Relaxed structures: Au2Pd3Sn2

Films of Au2Pd3Sn2 were cut with (001) or (100) faces. Each has the bulk's composition, and bare surfaces. Indices refer to the conventional cell of the ordered crystal (C2/m). The in-plane lattice was held at the bulk's, and all atoms relaxed.

The (001) surface of Au2Pd3Sn2 (C2/m), 13.0 Å film, relaxed in r2SCAN:
14
Lattice="4.0886 0 0 -2.0443 4.5564 0 0 0 24.9564" pbc="T T F"
Au 0 1.846 6.745
Sn 2.044 0.106 7.417
Pd 2.044 3.061 8.126
Pd 0 1.105 9.397
Pd 0 3.885 10.112
Sn 2.044 2.188 10.764
Au 0 0.22 12.055
Au 0 2.898 12.902
Sn 2.044 0.93 14.193
Pd 2.044 3.79 14.845
Pd 0 2.013 15.559
Pd 2.044 0.058 16.83
Sn 2.044 3.013 17.539
Au 0 1.272 18.212

The (001) surface of Au2Pd3Sn2 (C2/m), 13.0 Å film, relaxed in PBEsol:
14
Lattice="4.0556 0 0 -2.0278 4.5268 0 0 0 24.9564" pbc="T T F"
Au 0 1.843 6.776
Sn 2.028 0.101 7.474
Pd 2.028 3.003 8.181
Pd 0 1.058 9.392
Pd 0 3.808 10.143
Sn 2.028 2.115 10.806
Au 0 0.209 12.039
Au 0 2.889 12.918
Sn 2.028 0.983 14.151
Pd 2.028 3.817 14.814
Pd 0 2.041 15.564
Pd 2.028 0.096 16.776
Sn 2.028 2.998 17.482
Au 0 1.255 18.181

The (100) surface of Au2Pd3Sn2 (C2/m), 9.0 Å film, relaxed in r2SCAN:
14
Lattice="6.6553 0 0 0 4.0886 0 0 0 21.436" pbc="T T F"
Pd 2.162 0 6.946
Au 4.01 2.044 6.966
Sn 5.988 0 7.357
Pd 0.804 2.044 8.37
Sn 2.55 0 9.456
Au 4.717 2.044 9.647
Pd 6.633 0 10.262
Pd 2.178 2.044 11.174
Au 4.094 0 11.789
Sn 6.261 2.044 11.98
Pd 1.352 0 13.066
Sn 2.823 2.044 14.079
Au 4.801 0 14.47
Pd 6.649 2.044 14.49

The (100) surface of Au2Pd3Sn2 (C2/m), 9.0 Å film, relaxed in PBEsol:
14
Lattice="6.5942 0 0 0 4.0556 0 0 0 21.436" pbc="T T F"
Pd 1.917 0 6.914
Au 3.726 2.028 7.094
Sn 5.766 0 7.476
Pd 0.728 2.028 8.404
Sn 2.534 0 9.382
Au 4.718 2.028 9.687
Pd 0.016 0 10.339
Pd 2.119 2.028 11.097
Au 4.012 0 11.749
Sn 6.196 2.028 12.054
Pd 1.408 0 13.032
Sn 2.964 2.028 13.96
Au 5.004 0 14.343
Pd 0.218 2.028 14.522
